Relaxed structures: Ba3HfPb2O9

One point defect at a time was put into Ba3HfPb2O9: O vacancy (site 2 of 4); Pb vacancy; Hf-on-Ba antisite (site 2 of 2). The perfect cell has 30 atoms. Its lattice was held, and the atoms relaxed.

A neutral O vacancy (site 2 of 4) in Ba3HfPb2O9 (P4/mmm), 30-atom cell, relaxed in r2SCAN:
29
Lattice="0 -4.2505 4.2505 0 -4.2505 -4.2505 12.7411 4.2505 0" pbc="T T T"
O 4.395 -4.25 -2.172
O 0.362 -4.25 -2.083
Ba 2.434 -2.125 -2.125
Ba 6.762 -2.125 -2.125
Ba 11.068 -2.125 -2.125
O 8.67 0 -2.124
O 4.395 -6.422 0
O 0.362 -6.333 0
Pb 0.353 -4.25 0
O 2.513 -4.25 0
Hf 4.503 -4.25 0
O 6.53 -4.25 0
Pb 8.843 -4.25 0
O 11.029 -4.25 0
O 0.362 -2.168 0
O 4.395 -2.079 0
O 8.67 -2.124 0
Pb 0.552 0 0
Hf 4.667 0 0
O 6.568 0 0
Pb 8.834 0 0
O 10.924 0 0
O 8.67 2.124 0
O 0.362 -4.25 2.083
Ba 2.434 -2.125 2.125
Ba 6.762 -2.125 2.125
Ba 11.068 -2.125 2.125
O 8.67 0 2.124
O 4.395 -4.25 2.172

A neutral O vacancy (site 2 of 4) in Ba3HfPb2O9 (P4/mmm), 30-atom cell, relaxed in PBE:
29
Lattice="0 -4.2948 4.2948 0 -4.2948 -4.2948 12.8812 4.2948 0" pbc="T T T"
O 4.419 -4.295 -2.2
O 0.388 -4.295 -2.108
Ba 2.499 -2.147 -2.147
Ba 6.862 -2.147 -2.147
Ba 11.229 -2.147 -2.147
O 8.732 0 -2.145
O 4.419 -6.495 0
O 0.388 -6.402 0
Pb 0.379 -4.295 0
O 2.551 -4.295 0
Hf 4.547 -4.295 0
O 6.576 -4.295 0
Pb 8.926 -4.295 0
O 11.135 -4.295 0
O 0.388 -2.187 0
O 4.419 -2.094 0
O 8.732 -2.145 0
Pb 0.519 0 0
Hf 4.721 0 0
O 6.627 0 0
Pb 8.938 0 0
O 11.055 0 0
O 8.732 2.145 0
O 0.388 -4.295 2.108
Ba 2.499 -2.147 2.147
Ba 6.862 -2.147 2.147
Ba 11.229 -2.147 2.147
O 8.732 0 2.145
O 4.419 -4.295 2.2

A neutral Pb vacancy in Ba3HfPb2O9 (P4/mmm), 30-atom cell, relaxed in r2SCAN:
29
Lattice="0 -4.2505 4.2505 0 -4.2505 -4.2505 12.7411 4.2505 0" pbc="T T T"
O 4.611 -4.25 -2.121
Ba 2.277 -2.125 -2.125
Ba 6.673 -2.125 -2.125
Ba 11.098 -2.125 -2.125
O 8.685 0 -2.118
O 0.332 -4.25 -2.037
O 4.611 -6.372 0
O 0.332 -6.288 0
Pb 0.336 -4.25 0
O 2.565 -4.25 0
Hf 4.562 -4.25 0
O 6.648 -4.25 0
Pb 8.791 -4.25 0
O 10.852 -4.25 0
O 0.332 -2.213 0
O 4.611 -2.129 0
O 8.685 -2.118 0
O 2.574 0 0
Hf 4.535 0 0
O 6.622 0 0
Pb 8.77 0 0
O 10.861 0 0
O 8.685 2.118 0
O 0.332 -4.25 2.037
O 4.611 -4.25 2.121
Ba 2.277 -2.125 2.125
Ba 6.673 -2.125 2.125
Ba 11.098 -2.125 2.125
O 8.685 0 2.118

A neutral Pb vacancy in Ba3HfPb2O9 (P4/mmm), 30-atom cell, relaxed in PBE:
29
Lattice="0 -4.2948 4.2948 0 -4.2948 -4.2948 12.8812 4.2948 0" pbc="T T T"
O 0.353 -4.295 -2.072
O 4.652 -4.295 -2.144
Ba 2.308 -2.147 -2.147
Ba 6.758 -2.147 -2.147
Ba 11.292 -2.147 -2.147
O 8.714 0 -2.14
O 0.353 -6.367 0
O 4.652 -6.439 0
Pb 0.359 -4.295 0
O 2.608 -4.295 0
Hf 4.619 -4.295 0
O 6.699 -4.295 0
Pb 8.896 -4.295 0
O 10.982 -4.295 0
O 0.353 -2.222 0
O 4.652 -2.15 0
O 8.714 -2.14 0
O 2.612 0 0
Hf 4.592 0 0
O 6.677 0 0
Pb 8.874 0 0
O 10.992 0 0
O 8.714 2.14 0
O 0.353 -4.295 2.072
O 4.652 -4.295 2.144
Ba 2.308 -2.147 2.147
Ba 6.758 -2.147 2.147
Ba 11.292 -2.147 2.147
O 8.714 0 2.14

A neutral Hf-on-Ba antisite (site 2 of 2) in Ba3HfPb2O9 (P4/mmm), 30-atom cell, relaxed in r2SCAN:
{"group": "I4/mmm", "cell": {"a": 6.011, "c": 25.482}, "sites": [["Ba", "2a", 0, 0, 0], ["Ba", "4e", 0, 0, 0.1763], ["Ba", "4e", 0, 0, 0.342], ["Hf", "2b", 0, 0, 0.5], ["Hf", "4d", 0, 0.5, 0.25], ["O", "4c", 0, 0.5, 0], ["O", "8f", 0.25, 0.25, 0.25], ["O", "8g", 0, 0.5, 0.1699], ["O", "16m", 0.2178, 0.2178, 0.4316], ["Pb", "8g", 0, 0.5, 0.0813]]}

A neutral Hf-on-Ba antisite (site 2 of 2) in Ba3HfPb2O9 (P4/mmm), 30-atom cell, relaxed in PBE:
{"group": "I4/mmm", "cell": {"a": 6.074, "c": 25.762}, "sites": [["Ba", "2a", 0, 0, 0], ["Ba", "4e", 0, 0, 0.1791], ["Ba", "4e", 0, 0, 0.3437], ["Hf", "2b", 0, 0, 0.5], ["Hf", "4d", 0, 0.5, 0.25], ["O", "4c", 0, 0.5, 0], ["O", "8f", 0.25, 0.25, 0.25], ["O", "8g", 0, 0.5, 0.1702], ["O", "16m", 0.2167, 0.2167, 0.4319], ["Pb", "8g", 0, 0.5, 0.0814]]}
